Computed properties of HfTaCSn (P3m1)

HfTaCSn was derived from GeSiCSn (P3m1; itself made from SiC by substitution) by replacing Si by Ta, then replacing Ge by Hf.

We optimised the atoms and lattice with plane-wave PBEsol in GPAW, keeping the symmetry. For comparison we relaxed it with the machine-learned potential SevenNet-l3i5.

Computing times, on virtual CPUs of a shared server
Method | k-points | One run
PBEsol (GPAW) | 12×12×2 | 94 s on 4 CPUs
SevenNet-l3i5 | n/a | under 1 s on 1 CPU
One run is the wall time to compute the 8-atom cell from scratch, at fixed geometry with those k-points, plus any analysis of its bands, orbitals and charges, which differs between methods.

A machine-learned potential finds that this structure, once disturbed, distorts and gains at least 205 meV per atom. The density of states is a broadened average over interpolated bands, and can be 20% or more from the value at the Fermi level itself. The formation energy's elemental references include diamond-cubic C.

data_HfTaCSn
_symmetry_space_group_name_H-M 'P3m1'
_symmetry_Int_Tables_number 156
_cell_length_a 3.265
_cell_length_b 3.265
_cell_length_c 16.501
_cell_angle_alpha 90
_cell_angle_beta 90
_cell_angle_gamma 120
loop_
_atom_site_label
_atom_site_fract_x
_atom_site_fract_y
_atom_site_fract_z
C1 0.6667 0.3333 0.2276
C2 0.3333 0.6667 0.0394
Ta1 0 0 0.9874
Ta2 0.6667 0.3333 0.3509
Hf1 0 0 0.8165
Hf2 0.3333 0.6667 0.4902
Sn1 0.3333 0.6667 0.6683
Sn2 0.3333 0.6667 0.1718

Property | Method and value
Formation energy (eV/atom) | PBEsol gives 0.551, SevenNet-l3i5 gives 0.476
Volume per atom (Å³) | PBEsol gives 19.04, SevenNet-l3i5 gives 19.54
Density of states at E_F (states/eV per atom) | PBEsol gives 0.65

It has no band gap in PBEsol, and the states at the Fermi level are mainly Ta d and Hf d.

At 0 K, SevenNet-l3i5 finds it unstable, with imaginary vibration at the zone centre (down to 52i cm⁻¹). In PBEsol it is unstable against its elements.